Relaxed structures: Mg2ZnS3

In Mg2ZnS3, every Zn atom was replaced by Be or Cd. Each began in the structure of Mg2ZnS3, and the atoms and the lattice relaxed within its symmetry.

Mg2ZnS3 (Cc), relaxed in r2SCAN:
{"group": "Cc", "cell": {"a": 6.821, "b": 11.834, "c": 6.812, "beta": 109.32}, "sites": [["Mg", "4a", 0.4987, 0.2471, 0.9999], ["Mg", "4a", 0.4998, 0.4163, 0.5002], ["S", "4a", 0.1182, 0.4223, 0.3656], ["S", "4a", 0.1202, 0.2562, 0.8791], ["S", "4a", 0.1336, 0.0844, 0.38], ["Zn", "4a", 0.4981, 0.0812, 0.4987]]}

Mg2ZnS3 (Cc), relaxed in r2SCAN+D3(BJ):
{"group": "Cc", "cell": {"a": 6.785, "b": 11.775, "c": 6.776, "beta": 109.31}, "sites": [["Mg", "4a", 0.4987, 0.2471, 0.9998], ["Mg", "4a", 0.4997, 0.4163, 0.5002], ["S", "4a", 0.1183, 0.4222, 0.3657], ["S", "4a", 0.1203, 0.2561, 0.879], ["S", "4a", 0.1335, 0.0844, 0.38], ["Zn", "4a", 0.4981, 0.0812, 0.4988]]}

Mg2BeS3 (Cc), relaxed in r2SCAN:
{"group": "Cc", "cell": {"a": 6.578, "b": 11.556, "c": 6.509, "beta": 108.08}, "sites": [["Be", "4a", 0.496, 0.0774, 0.4945], ["Mg", "4a", 0.4977, 0.4153, 0.5001], ["Mg", "4a", 0.4994, 0.2422, 0.9993], ["S", "4a", 0.1055, 0.4336, 0.3469], ["S", "4a", 0.1143, 0.269, 0.8908], ["S", "4a", 0.1557, 0.0853, 0.3918]]}

Mg2BeS3 (Cc), relaxed in PBEsol:
{"group": "Cc", "cell": {"a": 6.55, "b": 11.536, "c": 6.464, "beta": 107.84}, "sites": [["Be", "4a", 0.496, 0.0771, 0.4947], ["Mg", "4a", 0.4972, 0.4152, 0.4999], ["Mg", "4a", 0.4994, 0.2414, 0.9987], ["S", "4a", 0.1047, 0.4348, 0.3449], ["S", "4a", 0.114, 0.27, 0.8921], ["S", "4a", 0.1573, 0.0855, 0.3932]]}

Mg2BeS3 (Cc), relaxed in r2SCAN+D3(BJ):
{"group": "Cc", "cell": {"a": 6.542, "b": 11.505, "c": 6.468, "beta": 107.99}, "sites": [["Be", "4a", 0.4961, 0.0774, 0.4947], ["Mg", "4a", 0.4974, 0.4152, 0.5], ["Mg", "4a", 0.4995, 0.242, 0.9991], ["S", "4a", 0.1055, 0.4338, 0.3467], ["S", "4a", 0.1144, 0.269, 0.891], ["S", "4a", 0.1557, 0.0853, 0.3921]]}

Mg2CdS3 (Cc), relaxed in r2SCAN+D3(BJ):
{"group": "Cc", "cell": {"a": 6.98, "b": 12.093, "c": 6.984, "beta": 109.47}, "sites": [["Cd", "4a", 0.4984, 0.0854, 0.4989], ["Mg", "4a", 0, 0.0828, 0.0001], ["Mg", "4a", 0.4984, 0.2517, 0.0002], ["S", "4a", 0.1133, 0.083, 0.3702], ["S", "4a", 0.128, 0.2436, 0.8707], ["S", "4a", 0.1305, 0.4115, 0.3834]]}

Mg2CdS3 (Cc), held on the lattice of Mg2ZnS3, relaxed in r2SCAN:
{"group": "Cc", "cell": {"a": 6.821, "b": 11.835, "c": 6.812, "beta": 109.32}, "sites": [["Cd", "4a", 0.4982, 0.086, 0.4984], ["Mg", "4a", 0.0001, 0.0823, 0], ["Mg", "4a", 0.4981, 0.2517, 0.0002], ["S", "4a", 0.1126, 0.0832, 0.37], ["S", "4a", 0.1286, 0.2427, 0.8705], ["S", "4a", 0.1311, 0.4113, 0.3844]]}

Mg2CdS3 (Cc), held on the lattice of Mg2ZnS3, relaxed in PBEsol:
{"group": "Cc", "cell": {"a": 6.797, "b": 11.802, "c": 6.784, "beta": 109.26}, "sites": [["Cd", "4a", 0.4983, 0.0863, 0.499], ["Mg", "4a", 0.0002, 0.082, 0.9999], ["Mg", "4a", 0.4978, 0.2509, 0.9997], ["S", "4a", 0.1145, 0.0838, 0.3707], ["S", "4a", 0.1275, 0.2434, 0.8707], ["S", "4a", 0.1302, 0.4128, 0.3835]]}

Mg2CdS3 (Cc), held on the lattice of Mg2ZnS3, relaxed in r2SCAN+D3(BJ):
{"group": "Cc", "cell": {"a": 6.785, "b": 11.775, "c": 6.776, "beta": 109.31}, "sites": [["Cd", "4a", 0.4982, 0.0863, 0.4983], ["Mg", "4a", 0.0001, 0.0822, 0], ["Mg", "4a", 0.4981, 0.2517, 0.0003], ["S", "4a", 0.1124, 0.0834, 0.3698], ["S", "4a", 0.1287, 0.2424, 0.8704], ["S", "4a", 0.1312, 0.4114, 0.3847]]}
